TiNb3C2N2 (I4/mmm)

The starting structure is that of NbN (Fm-3m), with 1/4 of the Nb replaced by Ti and 1/2 of the N replaced by C in one ordered arrangement.

r2SCAN: meta-GGA DFT (our DFT code), gave the structure
PBEsol: plane-wave DFT (our DFT code), relaxed for itself
RPA@r2SCAN: random-phase approximation (VASP), at the r2SCAN geometry

Computing times, on virtual CPUs of a shared AMD EPYC server
Method | k-points | One run
r2SCAN (our DFT code) | 12×12×12 | 44 s on 1 CPU
r2SCAN (VASP) | 12×12×12 | not given
PBEsol (our DFT code) | 12×12×12 | 46 s on 1 CPU
r2SCAN-L (VASP) | 12×12×12 | not given
r2SCAN+SOC (our DFT code) | 12×12×12 | 3.4 min on 4 CPUs
HSE06 (our DFT code) | 10×10×10 | 46 s on 8 CPUs
HSE12s (our DFT code) | 10×10×10 | 43 s on 8 CPUs
RPA@r2SCAN (VASP) | n/a | not given
One run is the wall time to compute the 8-atom cell from scratch, at fixed geometry with those k-points, plus any analysis of its bands, orbitals and charges, which differs between methods. The RPA's time for a cell covers about twenty starts of its program, on the primitive cell and several k-meshes, which count as one run.

The formation energy's elemental references include diamond-cubic C. The RPA's numerical error is about 5 meV per atom in a crystal with a clear gap and 15 in one without, or at times three times that, so it doesn't resolve smaller differences. The density of states is a broadened average over interpolated bands, and can be 20% or more from the value at the Fermi level itself.

Formation energy (eV/atom): r2SCAN gives −1.092, PBEsol gives −1.070, RPA@r2SCAN gives −1.011
Volume per atom (Å³): r2SCAN gives 10.71, PBEsol gives 10.49
Bulk modulus (GPa): PBEsol gives 319
Density of states at E_F (states/eV per atom): r2SCAN gives 0.39, PBEsol gives 0.39
Shear modulus (GPa): PBEsol gives 198
Debye temperature from elasticity (K): PBEsol gives 776

It has no band gap in r2SCAN, and the states at the Fermi level are mainly Nb d and Ti d. It has none in HSE06 or HSE12s either. The machine-learned potential PET-MAD-S 1.6 disagrees on the shear modulus, giving 139 GPa.

At 0 K, PBEsol finds an imaginary vibration in a supercell of 512 atoms, which may only come from too few k-points.

data_TiNb3C2N2
_symmetry_space_group_name_H-M 'I4/mmm'
_symmetry_Int_Tables_number 139
_cell_length_a 4.41
_cell_length_b 4.41
_cell_length_c 8.814
_cell_angle_alpha 90
_cell_angle_beta 90
_cell_angle_gamma 90
loop_
_atom_site_label
_atom_site_fract_x
_atom_site_fract_y
_atom_site_fract_z
C1 0 0 0.2559
N1 0 0.5 0
Ti1 0 0 0.5
Nb1 0 0 0
Nb2 0 0.5 0.25